Relaxed structures: IrAu2Zn5

In IrAu2Zn5, a fraction x of the Ir atoms was replaced by Rh. Every composition used one cell of 16 atoms with 2 of these sites, and the atoms and the lattice relaxed.

IrAu2Zn5 (Fmmm), relaxed in PBEsol (VASP):
{"group": "Fmmm", "cell": {"a": 5.624, "b": 5.635, "c": 14.583}, "sites": [["Au", "8i", 0, 0, 0.2466], ["Ir", "4a", 0, 0, 0], ["Zn", "4b", 0, 0, 0.5], ["Zn", "16j", 0.25, 0.25, 0.1189]]}

RhAu2Zn5 (Fmmm), relaxed in PBEsol (VASP):
{"group": "Fmmm", "cell": {"a": 5.617, "b": 5.629, "c": 14.574}, "sites": [["Au", "8i", 0, 0, 0.2411], ["Rh", "4a", 0, 0, 0], ["Zn", "4b", 0, 0, 0.5], ["Zn", "16j", 0.25, 0.25, 0.1186]]}
